Cu2BiSbS2H4 (Amm2)

Cu2BiSbS2H4 was modelled from CuBiSF2 (Cmcm) by replacing 50% of the Bi by Sb in an ordered pattern, then replacing F by H.

Method
The geometry is from r2SCAN (VASP, 520 eV cutoff) under symmetry constraints. Values from PBEsol (GPAW) follow a separate relaxation.

Computing times, on virtual CPUs of a shared Intel Xeon server
Method | k-points | One run
r2SCAN (VASP) | 8×8×4 | not given
PBEsol (GPAW) | 8×8×4 | 2.1 min on 4 CPUs
One run is the wall time to compute the 10-atom cell from scratch, at fixed geometry with those k-points, plus any analysis of its bands, orbitals and charges, which differs between methods.

A machine-learned potential finds that this structure, once disturbed, distorts and gains at least 124 meV per atom. The formation energy's elemental references include the S8 molecule. Optical values are for the mean permittivity over polarisations, from direct transitions, broadened by 0.1 eV or more, and lack excitons, local fields and phonons. They have a k-mesh of their own (14×14×8), which can leave them a few per cent off. Free electrons have Gaussian fillings of 0.2 eV here, and an assumed damping of 0.1 eV. In tests on known metals, the reflectance of orange or red light was typically 5 points off, but up to 30 in coloured ones such as copper and gold. In tests on known crystals, the index and extinction at 193 nm were typically 0.1 off, and at times 0.6. The density of states is a broadened average over interpolated bands, and can be 20% or more from the value at the Fermi level itself.

Structure
The crystal is orthorhombic (Amm2). Its primitive cell in POSCAR format:
Cu2BiSbS2H4
1.0
1.934 -6.5512 0
1.934 6.5512 0
0 0 6.496
H S Cu Sb Bi
4 2 2 1 1
Direct
0.6992 0.3008 0.5352
0.299 0.701 0.4434
0.299 0.701 0.0566
0.6992 0.3008 0.9648
0.1056 0.8944 0.25
0.8996 0.1004 0.75
0.9998 0.0002 0.0048
0.9998 0.0002 0.4952
0.7482 0.2518 0.25
0.2505 0.7495 0.75

Properties
Formation energy (eV/atom): r2SCAN gives 0.271, PBEsol gives 0.240
Volume per atom (Å³): r2SCAN gives 16.46, PBEsol gives 15.71
Reflectance at 589 nm (%): r2SCAN gives 47.3, PBEsol gives 51.7
Refractive index at 589 nm: r2SCAN gives 4.63, PBEsol gives 4.46
Extinction coefficient at 193 nm: r2SCAN gives 1.85, PBEsol gives 1.92
Density of states at E_F (states/eV per atom): r2SCAN gives 0.05, PBEsol gives 0.06

It has no band gap in r2SCAN.

Stability
In r2SCAN it is unstable against its elements.